Crystal record: Hf2PbGeO8 (Cmm2)

This crystal was derived from Hf2SnGeO8 (Cmm2; itself made from SnO2 by substitution) by replacing Sn by Pb.

r2SCAN: meta-GGA DFT (our DFT code), gave the structure
HSE06: hybrid DFT (our DFT code), at the r2SCAN geometry

Computing times, on virtual CPUs of a shared AMD EPYC server
Method | k-points | One run
r2SCAN (our DFT code) | 5×5×4 | 60 s on 1 CPU
mBJ (VASP) | 5×5×4 | not given
TASK (VASP) | 5×5×4 | not given
HSE03 (VASP) | 3×3×2 | not given
HSE06 (our DFT code) | 3×3×2 | 59 s on 1 CPU
One run is the wall time to compute the 12-atom cell from scratch, at fixed geometry with those k-points, plus any analysis of its bands, orbitals and charges, which differs between methods.

Spin-orbit coupling is left out of the properties listed below, though the crystal holds Pb. For the thermal conductivity, force constants were fitted to randomly displaced supercells, with k-meshes of their own, for the phonons' Boltzmann equation with three-phonon, four-phonon and isotope scattering. The crystal is perfect, ordered and at its 0 K volume, and conduction and scattering by electrons are left out. With r2SCAN or PBEsol, half of about 90 measured crystals came within a fifth and nine in ten within a factor of 2, not counting the softest and most anharmonic, for which no value is given. Heat that tunnels between modes is added, by Wigner's formula. A random alloy can conduct several times less than an ordered one, and tens of times less if its masses differ widely. A learned potential lacks long-range dipole forces, and is typically 10 to 25% from DFT.

The crystal is orthorhombic (Cmm2). Its primitive cell in extended XYZ format, in Å:
12
Lattice="3.3718 -3.3667 0 3.3718 3.3667 0 0 0 6.3753" pbc="T T T"
O 1.474 0 1.512
O 5.27 0 1.512
O 3.372 -1.271 0.122
O 3.372 1.271 0.122
O 1.318 0 4.836
O 5.426 0 4.836
O 3.372 -1.217 3.081
O 3.372 1.217 3.081
Ge 3.372 0 1.576
Pb 0 0 3.13
Hf 0 0 0.06
Hf 3.372 0 4.821

Method | Band gap (eV) | Formation energy (eV/atom) | Volume per atom (Å³) | Mean lattice thermal conductivity at 300 K (W/(m K))
r2SCAN | 1.86 | −2.502 | 12.06 | 11.3
HSE06 | 2.92 | n/a | n/a | n/a

In r2SCAN the gap is direct; the valence edge is mainly O p; the conduction edge is mainly Pb s and O p. Local-orbital PBEsol in the program CP2K disagrees on the band gap, giving 1.01 eV. TASK in the program GPAW has no result, as it didn't converge within the allowed steps.

At 0 K, r2SCAN finds no imaginary vibration at the zone centre.